Computed properties of YScCuS2Te2O14 (P1)

This crystal was derived from Y2CuS2Te2O14 (P-1) by replacing 50% of the Y by Sc in an ordered pattern.

How was it computed?
VASP relaxed the cell in r2SCAN, with PBE PAW potentials (O, S, Sc_sv, Cu, Y_sv, Te), a 520 eV cutoff, Gaussian smearing of 0.02 eV. That geometry also served for the hybrid HSE06 (VASP).

Computing times, on virtual CPUs of a shared Intel Xeon server
Method | k-points | One run
r2SCAN (VASP) | 5×4×4 | not given
r2SCAN (GPAW) | 5×4×4 | 46 min on 8 CPUs
B3LYP (VASP) | 3×2×2 | not given
HSE06 (VASP) | 3×2×2 | not given
One run is the wall time to compute the 21-atom cell from scratch, at fixed geometry with those k-points, plus any analysis of its bands, orbitals and charges, which differs between methods.

Spin-orbit coupling is left out of the properties listed below, though the crystal holds Te. The formation energy's elemental references include the S8 molecule. The spins were started parallel, and another order may lie lower.

Where are the atoms?
The crystal is triclinic (P1). Its primitive cell in extended XYZ format, in Å:
21
Lattice="5.0936 0.0218 -0.014 0.6685 7.7314 0.0024 2.2147 3.5348 6.8203" pbc="T T T"
O 2.795 7.14 5.044
O 5.22 4.166 1.809
O 3.3 9.072 6.434
O 4.627 2.222 0.457
O 2.873 9.261 4.052
O 5.148 2.084 2.827
O 2.258 7.713 1.025
O 5.7 3.502 5.654
O 2.516 5.665 2.651
O 5.5 5.541 4.121
O 3.119 4.124 5.051
O 4.778 7.164 1.658
O 3.058 3.093 2.025
O 4.93 8.231 4.916
S 3.491 8.444 5.132
S 4.493 2.878 1.751
Cu 7.28 3.543 6.764
Sc 1.693 3.861 3.535
Y 6.336 7.53 3.249
Te 3.344 6.12 1.014
Te 4.618 5.082 5.721

What does the calculation predict?
Method | Band gap (eV) | Formation energy (eV/atom) | Spin moment per atom (μB) | Volume per atom (Å³)
r2SCAN | 1.44 | −1.985 | 0.05 | 12.79
HSE06 | 4.05 | n/a | 0.05 | n/a

In r2SCAN the valence edge is mainly Cu d; the conduction edge is mainly Cu d. The machine-learned potential SevenNet-l3i5 has no result, as it relaxes the crystal to another structure. PBEsol+DMFT in the program w2dynamics has no result, as its Monte Carlo chains kept copper's hole in too low an orbital.